Relaxed structures: PbSnO3

Films of PbSnO3 were cut with (100) or (110) faces. Each has the bulk's composition, and bare surfaces. Indices refer to the conventional cell of the ordered crystal (C2/m). The in-plane lattice was held at the bulk's, and all atoms relaxed.

PbSnO3 (C2/m), relaxed in r2SCAN (VASP):
{"group": "C2/m", "cell": {"a": 14.306, "b": 3.258, "c": 7.639, "beta": 118.99}, "sites": [["O", "4i", 0.0649, 0, 0.7421], ["O", "4i", 0.1654, 0.5, 0.5333], ["O", "4i", 0.2217, 0.5, 0.11], ["Pb", "4i", 0.1118, 0, 0.3005], ["Sn", "4i", 0.1644, 0.5, 0.7995]]}

PbSnO3 (C2/m), relaxed in PBEsol (VASP):
{"group": "C2/m", "cell": {"a": 14.195, "b": 3.259, "c": 7.578, "beta": 118.21}, "sites": [["O", "4i", 0.0636, 0, 0.745], ["O", "4i", 0.1683, 0.5, 0.5351], ["O", "4i", 0.2213, 0.5, 0.1123], ["Pb", "4i", 0.116, 0, 0.3006], ["Sn", "4i", 0.1631, 0.5, 0.8004]]}

The (100) surface of PbSnO3 (C2/m), 12.6 Å film, relaxed in r2SCAN (VASP):
20
Lattice="3.2575 0 0 0 7.6397 0 0 0 23.9833" pbc="T T F"
O 0 5.029 6.568
Pb 0 1.421 7.375
Sn 1.629 4.937 7.726
O 1.629 2.861 7.995
O 1.629 6.935 8.48
O 0 4.848 9.284
O 0 1.231 9.752
Sn 0 6.802 9.951
Pb 1.629 2.719 10.497
O 1.629 6.656 11.193
O 1.629 1.745 12.791
Pb 1.629 5.682 13.486
Sn 0 1.6 14.032
O 0 7.171 14.231
O 0 3.554 14.7
O 1.629 1.467 15.504
O 1.629 5.541 15.989
Sn 1.629 3.465 16.258
Pb 0 6.981 16.608
O 0 3.372 17.415

The (100) surface of PbSnO3 (C2/m), 12.6 Å film, relaxed in PBEsol (VASP):
20
Lattice="3.2588 0 0 0 7.5792 0 0 0 23.9833" pbc="T T F"
O 0 4.974 6.523
Pb 0 1.3 7.374
Sn 1.629 4.843 7.682
O 1.629 2.768 7.951
O 1.629 6.832 8.467
O 0 4.726 9.259
O 0 1.169 9.734
Sn 0 6.679 9.954
Pb 1.629 2.683 10.44
O 1.629 6.524 11.197
O 1.629 1.811 12.786
Pb 1.629 5.652 13.543
Sn 0 1.656 14.029
O 0 7.166 14.249
O 0 3.61 14.725
O 1.629 1.503 15.516
O 1.629 5.568 16.032
Sn 1.629 3.493 16.301
Pb 0 7.036 16.609
O 0 3.362 17.461

The (110) surface of PbSnO3 (C2/m), 12.7 Å film, relaxed in r2SCAN (VASP):
40
Lattice="7.6394 -0.0172 0 -3.4528 6.4734 0 0 0 24.6857" pbc="T T F"
O 3.372 1.285 6.055
Pb 1.033 4.603 6.639
Sn 5.089 1.599 6.837
O -0.745 2.317 6.768
Pb 1.732 0.661 7.559
O -0.882 4.964 7.677
O 1.859 6.367 7.923
O 1.233 3.272 8.459
O 4.844 2.582 8.605
Sn -0.803 3.258 8.772
O 2.918 0.858 9.59
Sn 4.944 0.726 9.804
O -0.708 1.444 9.899
Pb 2.664 3.466 10.208
O -1.008 4.038 10.64
O 1.703 5.576 10.984
Pb -1.928 6.266 11.075
O 4.876 1.72 11.679
Sn -0.74 2.415 11.833
O 1.306 2.355 11.768
O -0.563 6.442 12.918
Sn 1.483 6.381 12.852
O 6.959 0.586 13.006
Pb 2.67 2.53 13.611
O -0.96 3.221 13.702
O 1.751 4.758 14.046
Pb -1.922 5.331 14.477
O 4.904 0.879 14.786
Sn -0.748 1.597 14.882
O 1.278 1.465 15.096
Sn 1.546 5.538 15.913
O 3.538 6.197 16.081
O -0.49 5.524 16.226
O -1.116 2.43 16.763
O 1.625 3.832 17.009
Pb 2.464 1.662 17.127
Sn 6.746 0.707 17.849
O 4.941 0.006 17.918
Pb -0.291 4.194 18.047
O 0.824 1.039 18.631

The (110) surface of PbSnO3 (C2/m), 12.7 Å film, relaxed in PBEsol (VASP):
40
Lattice="7.5792 0.0394 0 -3.3777 6.4501 0 0 0 24.6857" pbc="T T F"
O 3.367 1.262 6.02
Pb 1.021 4.63 6.633
Sn 5.069 1.61 6.83
O -0.708 2.292 6.76
Pb 1.712 0.72 7.547
O -0.892 4.963 7.674
O 1.923 6.351 7.919
O 1.25 3.262 8.431
O 4.797 2.608 8.593
Sn -0.791 3.251 8.763
O 2.893 0.891 9.583
Sn 4.924 0.742 9.799
O -0.672 1.424 9.894
Pb 2.679 3.437 10.195
O -1.006 4.036 10.631
O 1.762 5.572 10.987
Pb -1.884 6.29 11.078
O 4.828 1.759 11.674
O 1.314 2.343 11.76
Sn -0.734 2.419 11.831
Sn 1.536 6.386 12.854
O -0.512 6.462 12.926
O 6.931 0.635 13.012
Pb 2.686 2.515 13.607
O -0.96 3.233 13.699
O 1.808 4.769 14.055
Pb -1.877 5.368 14.49
O 4.852 0.931 14.792
Sn -0.744 1.613 14.886
O 1.287 1.464 15.103
Sn 1.593 5.554 15.922
O 3.584 6.237 16.092
O -0.447 5.543 16.255
O -1.121 2.454 16.767
O 1.695 3.842 17.012
Pb 2.468 1.635 17.139
O 4.888 0.063 17.926
Sn 6.691 0.784 17.856
Pb -0.219 4.175 18.053
O 0.813 1.093 18.665
